Relaxed structures: Pt3Te4

One point defect at a time was put into Pt3Te4: Te vacancy (site 1 of 2); Pt vacancy (next to 3 Pt and 3 Te); Pt vacancy (next to 6 Te). The perfect cell has 28 atoms. Its lattice was held, and the atoms relaxed.

A neutral Te vacancy (site 1 of 2) in Pt3Te4 (R-3m), 28-atom cell, relaxed in PBE:
{"group": "R3m", "cell": {"a": 8.09, "c": 36.618}, "sites": [["Pt", "3a", 0, 0, 0.3553], ["Pt", "3a", 0, 0, 0.5009], ["Pt", "3a", 0, 0, 0.6437], ["Pt", "9b", 0.0004, 0.5002, 0.5005], ["Pt", "9b", 0.0068, 0.5034, 0.3515], ["Pt", "9b", 0.1709, 0.3418, 0.9815], ["Te", "3a", 0, 0, 0.0452], ["Te", "3a", 0, 0, 0.205], ["Te", "3a", 0, 0, 0.7966], ["Te", "9b", 0.0062, 0.5031, 0.9466], ["Te", "9b", 0.1669, 0.3338, 0.3877], ["Te", "9b", 0.1671, 0.3342, 0.1295], ["Te", "9b", 0.1674, 0.3348, 0.5384]]}

A neutral Pt vacancy (next to 3 Pt and 3 Te) in Pt3Te4 (R-3m), 28-atom cell, relaxed in PBE:
{"group": "R3m", "cell": {"a": 8.09, "c": 36.618}, "sites": [["Pt", "3a", 0, 0, 0.0004], ["Pt", "3a", 0, 0, 0.8523], ["Pt", "9b", 0.007, 0.5035, 0.8508], ["Pt", "9b", 0.1669, 0.3338, 0.3341], ["Pt", "9b", 0.1676, 0.3353, 0.4784], ["Te", "3a", 0, 0, 0.2964], ["Te", "3a", 0, 0, 0.4437], ["Te", "3a", 0, 0, 0.5471], ["Te", "3a", 0, 0, 0.7059], ["Te", "9b", 0.0002, 0.5001, 0.7052], ["Te", "9b", 0.001, 0.5005, 0.2962], ["Te", "9b", 0.1679, 0.3357, 0.8861], ["Te", "9b", 0.179, 0.358, 0.785]]}

A neutral Pt vacancy (next to 6 Te) in Pt3Te4 (R-3m), 28-atom cell, relaxed in PBE:
{"group": "C2", "cell": {"a": 14.012, "b": 8.09, "c": 13.069, "beta": 110.94}, "sites": [["Pt", "2b", 0, 0.5003, 0.5], ["Pt", "4c", 0.1037, 0.2491, 0.0597], ["Pt", "4c", 0.1037, 0.7501, 0.0596], ["Pt", "4c", 0.1462, 0.9996, 0.9389], ["Pt", "4c", 0.1474, 0.4995, 0.9396], ["Pt", "4c", 0.2495, 0.2484, 0.5003], ["Te", "4c", 0.042, 0.2246, 0.4054], ["Te", "4c", 0.0431, 0.7734, 0.4043], ["Te", "4c", 0.0526, 0.9996, 0.1603], ["Te", "4c", 0.0558, 0.4997, 0.1603], ["Te", "4c", 0.1954, 0.7481, 0.8389], ["Te", "4c", 0.1954, 0.2509, 0.8389], ["Te", "4c", 0.2036, 0.4992, 0.6136], ["Te", "4c", 0.2362, 0.9977, 0.6292]]}
